Ga4Se3Te3 (P2/m)

Ga4Se3Te3 was derived from Al4Se3Te3 (P-1; itself made from In2Se3 by substitution) by replacing Al by Ga.

GPAW relaxed the cell in PBE+D3(BJ), with GPAW's PBE PAW data sets, plane waves to 450 eV, Gaussian smearing of 0.1 eV, D3(BJ) dispersion.

Computing times, on virtual CPUs of a shared server
Method | k-points | One run
PBE+D3(BJ) (GPAW) | 9×5×4 | 2.4 min on 2 CPUs
r2SCAN+D3(BJ) (VASP) | 9×5×4 | not given
HSE06 (VASP) | 5×3×2 | not given
One run is the wall time to compute the 10-atom cell from scratch, at fixed geometry with those k-points, plus any analysis of its bands, orbitals and charges, which differs between methods.

A machine-learned potential finds that this structure, once disturbed, distorts and gains at least 37 meV per atom. The density of states is a broadened average over interpolated bands, and can be 20% or more from the value at the Fermi level itself.

The crystal is monoclinic (P2/m). Its primitive cell in fractional coordinates:
a, b, c = 3.746, 6.755, 9.538 Å; α, β, γ = 89.55°, 90°, 90°
Ga 0 0.6734 0.2009
Ga 0.5 0.8482 0.8214
Ga 0.5 0.1518 0.1786
Ga 0 0.3266 0.7991
Se 0 0 0
Se 0.5 0.8426 0.3255
Se 0.5 0.1574 0.6745
Te 0 0.6719 0.6524
Te 0.5 0.5 0
Te 0 0.3281 0.3476

Property | PBE+D3(BJ)
Formation energy (eV/atom) | −0.309
Volume per atom (Å³) | 24.14
Density of states at E_F (states/eV per atom) | 0.35

It has no band gap in PBE+D3(BJ), and the states at the Fermi level are mainly Te p and Se p.